Relaxed structures: Sn3PtS5Se3

In Sn3PtS5Se3, one Sn atom in 9 (site 2 of 3) was replaced by Al, In or Pb. All runs used one cell of 36 atoms, in which the atoms and the lattice relaxed.

Sn3PtS5Se3 (P3m1), relaxed in r2SCAN+D3(BJ) (VASP) (doubtful: two programs disagree under rev-vdW-DF2):
{"group": "P3m1", "cell": {"a": 3.69, "c": 23.592}, "sites": [["Pt", "1c", "2/3", "1/3", 0.3037], ["S", "1a", 0, 0, 0.0071], ["S", "1a", 0, 0, 0.2537], ["S", "1a", 0, 0, 0.7567], ["S", "1b", "1/3", "2/3", 0.8798], ["S", "1c", "2/3", "1/3", 0.1301], ["Se", "1a", 0, 0, 0.489], ["Se", "1b", "1/3", "2/3", 0.3586], ["Se", "1c", "2/3", "1/3", 0.6261], ["Sn", "1b", "1/3", "2/3", 0.0688], ["Sn", "1b", "1/3", "2/3", 0.5577], ["Sn", "1c", "2/3", "1/3", 0.8185]]}

Sn3PtS5Se3 (P3m1), relaxed in rev-vdW-DF2 (VASP) (doubtful: two programs disagree under rev-vdW-DF2):
{"group": "P3m1", "cell": {"a": 3.72, "c": 23.254}, "sites": [["Pt", "1c", "2/3", "1/3", 0.696], ["S", "1a", 0, 0, 0.245], ["S", "1a", 0, 0, 0.7468], ["S", "1a", 0, 0, 0.9946], ["S", "1b", "1/3", "2/3", 0.1182], ["S", "1c", "2/3", "1/3", 0.868], ["Se", "1a", 0, 0, 0.5139], ["Se", "1b", "1/3", "2/3", 0.6401], ["Se", "1c", "2/3", "1/3", 0.3724], ["Sn", "1b", "1/3", "2/3", 0.4428], ["Sn", "1b", "1/3", "2/3", 0.931], ["Sn", "1c", "2/3", "1/3", 0.1813]]}

Al substituting for Sn (site 2 of 3) in Sn3PtS5Se3 (P3m1), 1 in 9, relaxed in r2SCAN+D3(BJ) (VASP):
{"group": "P31m", "cell": {"a": 6.384, "c": 22.755}, "sites": [["Al", "1a", 0, 0, 0.1837], ["Pt", "1a", 0, 0, 0.6944], ["Pt", "2b", "1/3", "2/3", 0.6944], ["S", "1a", 0, 0, 0.8712], ["S", "2b", "1/3", "2/3", 0.8711], ["S", "3c", 0, 0.3196, 0.2444], ["S", "3c", 0, 0.3333, 0.7462], ["S", "3c", 0, 0.3334, 0.9987], ["S", "3c", 0, 0.6809, 0.1238], ["Se", "1a", 0, 0, 0.3675], ["Se", "2b", "1/3", "2/3", 0.3674], ["Se", "3c", 0, 0.3333, 0.51], ["Se", "3c", 0, 0.6666, 0.6375], ["Sn", "2b", "1/3", "2/3", 0.1834], ["Sn", "3c", 0, 0.6664, 0.4379], ["Sn", "3c", 0, 0.6667, 0.9352]]}

Al substituting for Sn (site 2 of 3) in Sn3PtS5Se3 (P3m1), 1 in 9, relaxed in rev-vdW-DF2 (VASP):
{"group": "P31m", "cell": {"a": 6.438, "c": 22.415}, "sites": [["Al", "1a", 0, 0, 0.1849], ["Pt", "1a", 0, 0, 0.6925], ["Pt", "2b", "1/3", "2/3", 0.6925], ["S", "1a", 0, 0, 0.8681], ["S", "2b", "1/3", "2/3", 0.868], ["S", "3c", 0, 0.3188, 0.2474], ["S", "3c", 0, 0.3333, 0.7452], ["S", "3c", 0, 0.3335, 0.9995], ["S", "3c", 0, 0.6825, 0.1232], ["Se", "1a", 0, 0, 0.3671], ["Se", "2b", "1/3", "2/3", 0.3669], ["Se", "3c", 0, 0.3332, 0.5145], ["Se", "3c", 0, 0.6666, 0.6346], ["Sn", "2b", "1/3", "2/3", 0.1842], ["Sn", "3c", 0, 0.6663, 0.4396], ["Sn", "3c", 0, 0.6667, 0.934]]}

In substituting for Sn (site 2 of 3) in Sn3PtS5Se3 (P3m1), 1 in 9, relaxed in r2SCAN+D3(BJ) (VASP):
{"group": "P31m", "cell": {"a": 6.426, "c": 22.696}, "sites": [["In", "1a", 0, 0, 0.1846], ["Pt", "1a", 0, 0, 0.6929], ["Pt", "2b", "1/3", "2/3", 0.6928], ["S", "1a", 0, 0, 0.8687], ["S", "2b", "1/3", "2/3", 0.8689], ["S", "3c", 0, 0.333, 0.996], ["S", "3c", 0, 0.3334, 0.7443], ["S", "3c", 0, 0.3404, 0.2492], ["S", "3c", 0, 0.6592, 0.122], ["Se", "1a", 0, 0, 0.3701], ["Se", "2b", "1/3", "2/3", 0.37], ["Se", "3c", 0, 0.3335, 0.5124], ["Se", "3c", 0, 0.6668, 0.6365], ["Sn", "2b", "1/3", "2/3", 0.185], ["Sn", "3c", 0, 0.6668, 0.9328], ["Sn", "3c", 0, 0.6669, 0.4402]]}

In substituting for Sn (site 2 of 3) in Sn3PtS5Se3 (P3m1), 1 in 9, relaxed in rev-vdW-DF2 (VASP):
{"group": "P31m", "cell": {"a": 6.482, "c": 22.362}, "sites": [["In", "1a", 0, 0, 0.1853], ["Pt", "1a", 0, 0, 0.6911], ["Pt", "2b", "1/3", "2/3", 0.6911], ["S", "1a", 0, 0, 0.8657], ["S", "2b", "1/3", "2/3", 0.8659], ["S", "3c", 0, 0.3329, 0.9968], ["S", "3c", 0, 0.3334, 0.7434], ["S", "3c", 0, 0.3396, 0.2524], ["S", "3c", 0, 0.6594, 0.1215], ["Se", "1a", 0, 0, 0.3695], ["Se", "2b", "1/3", "2/3", 0.3693], ["Se", "3c", 0, 0.3335, 0.5168], ["Se", "3c", 0, 0.6668, 0.6338], ["Sn", "2b", "1/3", "2/3", 0.186], ["Sn", "3c", 0, 0.6669, 0.4417], ["Sn", "3c", 0, 0.6669, 0.9316]]}

Pb substituting for Sn (site 2 of 3) in Sn3PtS5Se3 (P3m1), 1 in 9, relaxed in r2SCAN+D3(BJ) (VASP) (doubtful: two programs disagree under rev-vdW-DF2):
{"group": "P31m", "cell": {"a": 6.412, "c": 23.529}, "sites": [["Pb", "1a", 0, 0, 0.1813], ["Pt", "1a", 0, 0, 0.6962], ["Pt", "2b", "1/3", "2/3", 0.6962], ["S", "1a", 0, 0, 0.8696], ["S", "2b", "1/3", "2/3", 0.8696], ["S", "3c", 0, 0.3332, 0.9925], ["S", "3c", 0, 0.3333, 0.746], ["S", "3c", 0, 0.3447, 0.2451], ["S", "3c", 0, 0.6547, 0.1187], ["Se", "1a", 0, 0, 0.374], ["Se", "2b", "1/3", "2/3", 0.3742], ["Se", "3c", 0, 0.3333, 0.5113], ["Se", "3c", 0, 0.6667, 0.6414], ["Sn", "2b", "1/3", "2/3", 0.1818], ["Sn", "3c", 0, 0.6667, 0.9309], ["Sn", "3c", 0, 0.6667, 0.4425]]}

Pb substituting for Sn (site 2 of 3) in Sn3PtS5Se3 (P3m1), 1 in 9, relaxed in rev-vdW-DF2 (VASP) (doubtful: two programs disagree under rev-vdW-DF2):
{"group": "P31m", "cell": {"a": 6.468, "c": 23.121}, "sites": [["Pb", "1a", 0, 0, 0.1814], ["Pt", "1a", 0, 0, 0.6953], ["Pt", "2b", "1/3", "2/3", 0.6953], ["S", "1a", 0, 0, 0.8671], ["S", "2b", "1/3", "2/3", 0.8672], ["S", "3c", 0, 0.3331, 0.9941], ["S", "3c", 0, 0.3334, 0.746], ["S", "3c", 0, 0.3455, 0.2478], ["S", "3c", 0, 0.6531, 0.1171], ["Se", "1a", 0, 0, 0.3726], ["Se", "2b", "1/3", "2/3", 0.3727], ["Se", "3c", 0, 0.3333, 0.5147], ["Se", "3c", 0, 0.6667, 0.6394], ["Sn", "2b", "1/3", "2/3", 0.1823], ["Sn", "3c", 0, 0.6667, 0.9304], ["Sn", "3c", 0, 0.6668, 0.4433]]}
